Relaxed structures: LiNbO3

One point defect at a time was put into LiNbO3: Nb vacancy; Li-on-Nb antisite. The perfect cell has 40 atoms. Its lattice was held, and the atoms relaxed.

A neutral Li-on-Nb antisite in LiNbO3 (R3c), 40-atom cell, spin-polarized, relaxed in PBE (VASP):
{"group": "R3", "cell": {"a": 10.371, "c": 14.002}, "sites": [["Li", "3a", 0, 0, 0.0169], ["Li", "3a", 0, 0, 0.2022], ["Li", "3a", 0, 0, 0.7234], ["Li", "9b", 0.0009, 0.4942, 0.2211], ["Li", "9b", 0.0043, 0.496, 0.7177], ["Nb", "3a", 0, 0, 0.4998], ["Nb", "9b", 0.1644, 0.8293, 0.3339], ["Nb", "9b", 0.1655, 0.338, 0.8306], ["O", "9b", 0.0056, 0.6853, 0.7616], ["O", "9b", 0.0188, 0.8376, 0.9313], ["O", "9b", 0.0225, 0.3539, 0.9397], ["O", "9b", 0.0295, 0.1735, 0.4368], ["O", "9b", 0.145, 0.674, 0.9353], ["O", "9b", 0.1543, 0.4774, 0.4404], ["O", "9b", 0.1606, 0.1422, 0.6027], ["O", "9b", 0.1626, 0.0083, 0.11]]}
